Relaxed structures: SrIn6Ga2

In SrIn6Ga2, one Ga atom in 8 was replaced by Zn or Tl. All runs used one cell of 36 atoms, in which the atoms and the lattice relaxed.

SrIn6Ga2 (P4/mmm), relaxed in HISS:
{"group": "P4/mmm", "cell": {"a": 4.57, "c": 10.992}, "sites": [["Ga", "2h", 0.5, 0.5, 0.1138], ["In", "1b", 0, 0, 0.5], ["In", "1d", 0.5, 0.5, 0.5], ["In", "4i", 0, 0.5, 0.272], ["Sr", "1a", 0, 0, 0]]}

Zn substituting for Ga in SrIn6Ga2 (P4/mmm), 1 in 8, relaxed in r2SCAN:
{"group": "I4mm", "cell": {"a": 9.131, "c": 21.958}, "sites": [["Ga", "2a", 0, 0, 0.1959], ["Ga", "2a", 0, 0, 0.6937], ["Ga", "2a", 0, 0, 0.807], ["Ga", "4b", 0, 0.5, 0.1934], ["Ga", "4b", 0, 0.5, 0.3066], ["In", "2a", 0, 0, 0.5011], ["In", "2a", 0, 0, 0.9998], ["In", "4b", 0, 0.5, 0.4989], ["In", "8c", 0.2492, 0.2492, 0.4997], ["In", "8d", 0, 0.2477, 0.3845], ["In", "8d", 0, 0.2485, 0.1144], ["In", "8d", 0, 0.2504, 0.6143], ["In", "8d", 0, 0.251, 0.8861], ["Sr", "8c", 0.25, 0.25, 0.7501], ["Zn", "2a", 0, 0, 0.308]]}

Zn substituting for Ga in SrIn6Ga2 (P4/mmm), 1 in 8, relaxed in PBEsol:
{"group": "I4mm", "cell": {"a": 9.052, "c": 21.798}, "sites": [["Ga", "2a", 0, 0, 0.196], ["Ga", "2a", 0, 0, 0.6934], ["Ga", "2a", 0, 0, 0.8071], ["Ga", "4b", 0, 0.5, 0.1933], ["Ga", "4b", 0, 0.5, 0.3067], ["In", "2a", 0, 0, 0.5008], ["In", "2a", 0, 0, 0.9998], ["In", "4b", 0, 0.5, 0.4991], ["In", "8c", 0.2494, 0.2494, 0.4997], ["In", "8d", 0, 0.2477, 0.3851], ["In", "8d", 0, 0.2485, 0.1139], ["In", "8d", 0, 0.2505, 0.6136], ["In", "8d", 0, 0.251, 0.8866], ["Sr", "8c", 0.2499, 0.2499, 0.2501], ["Zn", "2a", 0, 0, 0.3082]]}

Zn substituting for Ga in SrIn6Ga2 (P4/mmm), 1 in 8, relaxed in HSE06:
{"group": "I4mm", "cell": {"a": 9.186, "c": 22.05}, "sites": [["Ga", "2a", 0, 0, 0.1932], ["Ga", "2a", 0, 0, 0.3073], ["Ga", "2a", 0, 0, 0.6948], ["Ga", "4b", 0, 0.5, 0.1931], ["Ga", "4b", 0, 0.5, 0.307], ["In", "2a", 0, 0, 0.0013], ["In", "2a", 0, 0, 0.4994], ["In", "4b", 0, 0.5, 0.4989], ["In", "8c", 0.2494, 0.2494, 0.9999], ["In", "8d", 0, 0.248, 0.8854], ["In", "8d", 0, 0.2489, 0.6138], ["In", "8d", 0, 0.2504, 0.114], ["In", "8d", 0, 0.2509, 0.3863], ["Sr", "8c", 0.2499, 0.2499, 0.2501], ["Zn", "2a", 0, 0, 0.8081]]}

Zn substituting for Ga in SrIn6Ga2 (P4/mmm), 1 in 8, relaxed in HISS:
{"group": "I4mm", "cell": {"a": 9.147, "c": 21.878}, "sites": [["Ga", "2a", 0, 0, 0.1943], ["Ga", "2a", 0, 0, 0.6932], ["Ga", "2a", 0, 0, 0.8074], ["Ga", "4b", 0, 0.5, 0.193], ["Ga", "4b", 0, 0.5, 0.3072], ["In", "2a", 0, 0, 0.5016], ["In", "2a", 0, 0, 0.9991], ["In", "4b", 0, 0.5, 0.4988], ["In", "8c", 0.2493, 0.2493, 0.4999], ["In", "8d", 0, 0.248, 0.3855], ["In", "8d", 0, 0.2491, 0.1137], ["In", "8d", 0, 0.2503, 0.6142], ["In", "8d", 0, 0.2509, 0.8861], ["Sr", "8c", 0.2499, 0.2499, 0.2501], ["Zn", "2a", 0, 0, 0.3081]]}

Tl substituting for Ga in SrIn6Ga2 (P4/mmm), 1 in 8, relaxed in r2SCAN:
{"group": "I4mm", "cell": {"a": 9.137, "c": 22.398}, "sites": [["Ga", "2a", 0, 0, 0.1933], ["Ga", "2a", 0, 0, 0.3036], ["Ga", "2a", 0, 0, 0.6844], ["Ga", "4b", 0, 0.5, 0.1945], ["Ga", "4b", 0, 0.5, 0.3059], ["In", "2a", 0, 0, 0.0033], ["In", "2a", 0, 0, 0.493], ["In", "4b", 0, 0.5, 0.0006], ["In", "8c", 0.2484, 0.2484, 0.5024], ["In", "8d", 0, 0.2477, 0.3824], ["In", "8d", 0, 0.2491, 0.1158], ["In", "8d", 0, 0.2555, 0.6121], ["In", "8d", 0, 0.2595, 0.8921], ["Sr", "8c", 0.2482, 0.2482, 0.2486], ["Tl", "2a", 0, 0, 0.8067]]}

Tl substituting for Ga in SrIn6Ga2 (P4/mmm), 1 in 8, relaxed in PBEsol:
{"group": "I4mm", "cell": {"a": 9.058, "c": 22.211}, "sites": [["Ga", "2a", 0, 0, 0.1844], ["Ga", "2a", 0, 0, 0.6935], ["Ga", "2a", 0, 0, 0.8047], ["Ga", "4b", 0, 0.5, 0.1943], ["Ga", "4b", 0, 0.5, 0.3064], ["In", "2a", 0, 0, 0.5027], ["In", "2a", 0, 0, 0.9964], ["In", "4b", 0, 0.5, 0.0011], ["In", "8c", 0.2485, 0.2485, 0.0011], ["In", "8d", 0, 0.248, 0.8842], ["In", "8d", 0, 0.249, 0.6147], ["In", "8d", 0, 0.2551, 0.1116], ["In", "8d", 0, 0.258, 0.392], ["Sr", "8c", 0.2476, 0.2476, 0.7487], ["Tl", "2a", 0, 0, 0.3057]]}

Tl substituting for Ga in SrIn6Ga2 (P4/mmm), 1 in 8, relaxed in HSE06:
{"group": "I4mm", "cell": {"a": 9.193, "c": 22.46}, "sites": [["Ga", "2a", 0, 0, 0.1844], ["Ga", "2a", 0, 0, 0.6932], ["Ga", "2a", 0, 0, 0.8047], ["Ga", "4b", 0, 0.5, 0.194], ["Ga", "4b", 0, 0.5, 0.3064], ["In", "2a", 0, 0, 0.5029], ["In", "2a", 0, 0, 0.9951], ["In", "4b", 0, 0.5, 0.0009], ["In", "8c", 0.2485, 0.2485, 0.0015], ["In", "8d", 0, 0.2481, 0.8835], ["In", "8d", 0, 0.249, 0.6152], ["In", "8d", 0, 0.2552, 0.1118], ["In", "8d", 0, 0.2584, 0.3918], ["Sr", "8c", 0.2478, 0.2478, 0.7488], ["Tl", "2a", 0, 0, 0.3064]]}

Tl substituting for Ga in SrIn6Ga2 (P4/mmm), 1 in 8, relaxed in HISS:
{"group": "I4mm", "cell": {"a": 9.171, "c": 22.186}, "sites": [["Ga", "2a", 0, 0, 0.1837], ["Ga", "2a", 0, 0, 0.6932], ["Ga", "2a", 0, 0, 0.8051], ["Ga", "4b", 0, 0.5, 0.1938], ["Ga", "4b", 0, 0.5, 0.3068], ["In", "2a", 0, 0, 0.5029], ["In", "2a", 0, 0, 0.9951], ["In", "4b", 0, 0.5, 0.001], ["In", "8c", 0.2488, 0.2488, 0.0014], ["In", "8d", 0, 0.248, 0.8836], ["In", "8d", 0, 0.2488, 0.6153], ["In", "8d", 0, 0.2555, 0.1116], ["In", "8d", 0, 0.2587, 0.3918], ["Sr", "8c", 0.248, 0.248, 0.7489], ["Tl", "2a", 0, 0, 0.3067]]}
